Computed properties of Hf2Ti2CN3 (P-3m1)

This crystal was modelled from Hf2Zr2CN3 (P-3m1; itself made from HfN by substitution) by replacing Zr by Ti.

Our DFT code relaxed the cell in r2SCAN, with our DFT code's soft PAW datasets, plane waves to 500 eV, Gaussian smearing of 0.1 eV. A copy was also relaxed with the hybrid HSE06 (our DFT code).

Computing times, on virtual CPUs of a shared AMD EPYC server
Method | k-points | One run
r2SCAN (our DFT code) | 14×14×4 | 49 s on 1 CPU
r2SCAN+rVV10 (VASP) | 14×14×4 | not given
OFR2 (VASP) | 14×14×4 | not given
HSE03 (our DFT code) | 11×11×3 | 48 s on 4 CPUs
HSE06 (our DFT code) | 11×11×3 | 47 s on 4 CPUs
PBEsol+DMFT (w2dynamics) | 18×18×4 | not given
One run is the wall time to compute the 8-atom cell from scratch, at fixed geometry with those k-points, plus any analysis of its bands, orbitals and charges, which differs between methods. DMFT's k-points and times are for primitive cells, which can have fewer atoms, and one run covers its bands and all the iterations of its loop.

The formation energy's elemental references include diamond-cubic C. The resistivity is only the part that phonons cause in a perfect, ordered crystal, by the Boltzmann equation with harmonic phonons and no thermal expansion. In tests, half of 74 compounds measured 1.1 to 2 times r2SCAN's value, or 1.2 to 2.1 times PBEsol's, in part from their defects. A quarter measured more, carbides often several times as much, and a few about a third less than was computed. Spin-orbit coupling is left out, and can matter with Hf: in tests with Ta, W, Re, Ir and Pt, leaving it out put the resistivity 4 to 36% low. The mean over directions is the inverse of the mean conductivity, and is near a polycrystal's value. HSE06 tends to make a metal's bands too wide and its moments too large, so a GGA is often nearer to measurement.

The crystal is trigonal (P-3m1). Its primitive cell in JSON:
{"lattice_angstrom": [[3.0681, 0.0, 0.0], [-1.5341, 2.6571, 0.0], [0.0, 0.0, 10.6094]], "species": ["C", "N", "N", "N", "Ti", "Ti", "Hf", "Hf"], "fractional": [[0.0, 0.0, 0.5], [0.0, 0.0, 0.7634], [0.0, 0.0, 0.0], [0.0, 0.0, 0.2366], [0.6667, 0.3333, 0.1186], [0.3333, 0.6667, 0.8814], [0.6667, 0.3333, 0.6284], [0.3333, 0.6667, 0.3716]]}

Method | Formation energy (eV/atom) | Volume per atom (Å³) | Resistivity from phonons at 300 K (mean over directions), in μΩ cm | Bulk modulus (GPa)
r2SCAN | −1.530 | 10.81 | 29.1 | n/a
HSE06 | −1.425 | 10.71 | n/a | 272

It has no band gap in r2SCAN, and the states at the Fermi level are mainly Ti d and Hf d. It has none in HSE03 or HSE06 either. Dynamical mean-field theory (PBEsol+DMFT in w2dynamics; U = 4.6 eV and J = 0.57 eV on Ti d; a static U of 6 eV on N p) describes the paramagnet at 600 K. Such results depend on U and J, and some true Mott insulators stay metals. The paramagnet is a Fermi liquid. It has a mass enhancement of 1.1 and no large unscreened d moment.

At 0 K, r2SCAN finds no imaginary vibration in a supercell of 400 atoms.